Relaxed structures: WMo4C5

Biaxial strain was applied to WMo4C5 in the (001) plane. Positive strain is tensile. Indices refer to the conventional cell of the ordered crystal (Amm2). On the hexagonal axes of the simpler crystal in which Mo and W aren't told apart, (001) is of the type {10-10}. The atoms and the rest of the lattice relaxed, so that the only stress is the imposed one.

WMo4C5 (Amm2), -1.6% biaxial strain in the (001) plane, relaxed in PBEsol:
{"group": "Amm2", "cell": {"a": 2.765, "b": 14.238, "c": 5.06}, "sites": [["C", "2b", 0.5, 0, 0.0684], ["C", "4e", 0.5, 0.0999, 0.5671], ["C", "4e", 0.5, 0.2001, 0.0679], ["Mo", "4d", 0, 0.1002, 0.8992], ["Mo", "4d", 0, 0.2002, 0.3987], ["W", "2a", 0, 0, 0.3989]]}

WMo4C5 (Amm2), -0.8% biaxial strain in the (001) plane, relaxed in PBEsol:
{"group": "Amm2", "cell": {"a": 2.788, "b": 14.354, "c": 5.034}, "sites": [["C", "2b", 0.5, 0, 0.068], ["C", "4e", 0.5, 0.0998, 0.5665], ["C", "4e", 0.5, 0.2001, 0.0674], ["Mo", "4d", 0, 0.1002, 0.8998], ["Mo", "4d", 0, 0.2002, 0.3993], ["W", "2a", 0, 0, 0.3995]]}

WMo4C5 (Amm2), +0.8% biaxial strain in the (001) plane, relaxed in PBEsol:
{"group": "Amm2", "cell": {"a": 2.833, "b": 14.585, "c": 4.985}, "sites": [["C", "2b", 0.5, 0, 0.0672], ["C", "4e", 0.5, 0.0996, 0.5655], ["C", "4e", 0.5, 0.2001, 0.0663], ["Mo", "4d", 0, 0.1002, 0.9007], ["Mo", "4d", 0, 0.2001, 0.4003], ["W", "2a", 0, 0, 0.4005]]}

WMo4C5 (Amm2), +1.6% biaxial strain in the (001) plane, relaxed in PBEsol:
{"group": "Amm2", "cell": {"a": 2.855, "b": 14.701, "c": 4.962}, "sites": [["C", "2b", 0.5, 0, 0.0669], ["C", "4e", 0.5, 0.0996, 0.5651], ["C", "4e", 0.5, 0.2001, 0.0659], ["Mo", "4d", 0, 0.1002, 0.9011], ["Mo", "4d", 0, 0.2001, 0.4006], ["W", "2a", 0, 0, 0.401]]}

WMo4C5 (Amm2), +1.6% biaxial strain in the (001) plane, other dimensions held, relaxed in PBEsol:
{"group": "Amm2", "cell": {"a": 2.855, "b": 14.701, "c": 5.009}, "sites": [["C", "2b", 0.5, 0, 0.0674], ["C", "4e", 0.5, 0.0995, 0.5654], ["C", "4e", 0.5, 0.2001, 0.0663], ["Mo", "4d", 0, 0.1002, 0.9008], ["Mo", "4d", 0, 0.2001, 0.4003], ["W", "2a", 0, 0, 0.4006]]}
